Relaxed structures: Y2CS

In Y2CS, one C atom in 8 was replaced by N, Si or As. All runs used one cell of 32 atoms, in which the atoms and the lattice relaxed.

Y2CS (P63/mmc), relaxed in r2SCAN:
{"group": "P6_3/mmc", "cell": {"a": 3.712, "c": 12.898}, "sites": [["C", "2a", 0, 0, 0], ["S", "2c", "1/3", "2/3", 0.25], ["Y", "4f", "1/3", "2/3", 0.6039]]}

Y2CS (P63/mmc), relaxed in r2SCAN+SOC:
{"group": "P6_3/mmc", "cell": {"a": 3.712, "c": 12.896}, "sites": [["C", "2a", 0, 0, 0], ["S", "2c", "1/3", "2/3", 0.25], ["Y", "4f", "1/3", "2/3", 0.6039]]}

Y2CS (P63/mmc), relaxed in PBEsol0:
{"group": "P6_3/mmc", "cell": {"a": 3.672, "c": 12.773}, "sites": [["C", "2a", 0, 0, 0], ["S", "2c", "1/3", "2/3", 0.25], ["Y", "4f", "1/3", "2/3", 0.6039]]}

N substituting for C in Y2CS (P63/mmc), 1 in 8, relaxed in r2SCAN:
{"group": "P-3m1", "cell": {"a": 7.396, "c": 12.856}, "sites": [["C", "1b", 0, 0, 0.5], ["C", "3e", 0, 0.5, 0], ["C", "3f", 0, 0.5, 0.5], ["N", "1a", 0, 0, 0], ["S", "2d", "1/3", "2/3", 0.7523], ["S", "6i", 0.1659, 0.3319, 0.2485], ["Y", "2d", "1/3", "2/3", 0.1054], ["Y", "2d", "1/3", "2/3", 0.3961], ["Y", "6i", 0.1666, 0.3333, 0.6039], ["Y", "6i", 0.1672, 0.3344, 0.8965]]}

N substituting for C in Y2CS (P63/mmc), 1 in 8, relaxed in PBEsol:
{"group": "P-3m1", "cell": {"a": 7.316, "c": 12.722}, "sites": [["C", "1b", 0, 0, 0.5], ["C", "3e", 0, 0.5, 0], ["C", "3f", 0, 0.5, 0.5], ["N", "1a", 0, 0, 0], ["S", "2d", "1/3", "2/3", 0.7522], ["S", "6i", 0.166, 0.332, 0.2486], ["Y", "2d", "1/3", "2/3", 0.1058], ["Y", "2d", "1/3", "2/3", 0.3956], ["Y", "6i", 0.1667, 0.3333, 0.6044], ["Y", "6i", 0.167, 0.3339, 0.896]]}

N substituting for C in Y2CS (P63/mmc), 1 in 8, relaxed in r2SCAN+SOC:
{"group": "P-3m1", "cell": {"a": 7.396, "c": 12.855}, "sites": [["C", "1b", 0, 0, 0.5], ["C", "3e", 0, 0.5, 0], ["C", "3f", 0, 0.5, 0.5], ["N", "1a", 0, 0, 0], ["S", "2d", "1/3", "2/3", 0.7523], ["S", "6i", 0.1659, 0.3319, 0.2485], ["Y", "2d", "1/3", "2/3", 0.1054], ["Y", "2d", "1/3", "2/3", 0.3961], ["Y", "6i", 0.1666, 0.3333, 0.604], ["Y", "6i", 0.1672, 0.3344, 0.8965]]}

Si substituting for C in Y2CS (P63/mmc), 1 in 8, relaxed in r2SCAN:
{"group": "P-3m1", "cell": {"a": 7.512, "c": 12.973}, "sites": [["C", "1b", 0, 0, 0.5], ["C", "3e", 0, 0.5, 0], ["C", "3f", 0, 0.5, 0.5], ["S", "2d", "1/3", "2/3", 0.744], ["S", "6i", 0.1672, 0.3343, 0.2517], ["Si", "1a", 0, 0, 0], ["Y", "2d", "1/3", "2/3", 0.1034], ["Y", "2d", "1/3", "2/3", 0.3964], ["Y", "6i", 0.1659, 0.3319, 0.6024], ["Y", "6i", 0.1759, 0.3518, 0.8898]]}

Si substituting for C in Y2CS (P63/mmc), 1 in 8, relaxed in PBEsol:
{"group": "P-3m1", "cell": {"a": 7.421, "c": 12.831}, "sites": [["C", "1b", 0, 0, 0.5], ["C", "3e", 0, 0.5, 0], ["C", "3f", 0, 0.5, 0.5], ["S", "2d", "1/3", "2/3", 0.7436], ["S", "6i", 0.1668, 0.3336, 0.2513], ["Si", "1a", 0, 0, 0], ["Y", "2d", "1/3", "2/3", 0.1036], ["Y", "2d", "1/3", "2/3", 0.3958], ["Y", "6i", 0.1658, 0.3316, 0.6028], ["Y", "6i", 0.1762, 0.3524, 0.8884]]}

Si substituting for C in Y2CS (P63/mmc), 1 in 8, relaxed in r2SCAN+SOC:
{"group": "P-3m1", "cell": {"a": 7.512, "c": 12.972}, "sites": [["C", "1b", 0, 0, 0.5], ["C", "3e", 0, 0.5, 0], ["C", "3f", 0, 0.5, 0.5], ["S", "2d", "1/3", "2/3", 0.744], ["S", "6i", 0.1672, 0.3343, 0.2517], ["Si", "1a", 0, 0, 0], ["Y", "2d", "1/3", "2/3", 0.1034], ["Y", "2d", "1/3", "2/3", 0.3964], ["Y", "6i", 0.1659, 0.3319, 0.6024], ["Y", "6i", 0.1759, 0.3518, 0.8898]]}

As substituting for C in Y2CS (P63/mmc), 1 in 8, relaxed in r2SCAN:
{"group": "P-3m1", "cell": {"a": 7.508, "c": 12.939}, "sites": [["As", "1a", 0, 0, 0], ["C", "1b", 0, 0, 0.5], ["C", "3e", 0, 0.5, 0], ["C", "3f", 0, 0.5, 0.5], ["S", "2d", "1/3", "2/3", 0.7443], ["S", "6i", 0.1666, 0.3332, 0.2505], ["Y", "2d", "1/3", "2/3", 0.1049], ["Y", "2d", "1/3", "2/3", 0.3963], ["Y", "6i", 0.1658, 0.3316, 0.6023], ["Y", "6i", 0.1773, 0.3546, 0.8898]]}

As substituting for C in Y2CS (P63/mmc), 1 in 8, relaxed in PBEsol:
{"group": "P-3m1", "cell": {"a": 7.425, "c": 12.798}, "sites": [["As", "1a", 0, 0, 0], ["C", "1b", 0, 0, 0.5], ["C", "3e", 0, 0.5, 0], ["C", "3f", 0, 0.5, 0.5], ["S", "2d", "1/3", "2/3", 0.7435], ["S", "6i", 0.1665, 0.333, 0.2504], ["Y", "2d", "1/3", "2/3", 0.1051], ["Y", "2d", "1/3", "2/3", 0.3958], ["Y", "6i", 0.1658, 0.3316, 0.6027], ["Y", "6i", 0.1773, 0.3545, 0.8891]]}

As substituting for C in Y2CS (P63/mmc), 1 in 8, relaxed in r2SCAN+SOC:
{"group": "P-3m1", "cell": {"a": 7.508, "c": 12.938}, "sites": [["As", "1a", 0, 0, 0], ["C", "1b", 0, 0, 0.5], ["C", "3e", 0, 0.5, 0], ["C", "3f", 0, 0.5, 0.5], ["S", "2d", "1/3", "2/3", 0.7443], ["S", "6i", 0.1666, 0.3332, 0.2505], ["Y", "2d", "1/3", "2/3", 0.1049], ["Y", "2d", "1/3", "2/3", 0.3963], ["Y", "6i", 0.1658, 0.3316, 0.6023], ["Y", "6i", 0.1773, 0.3546, 0.8898]]}
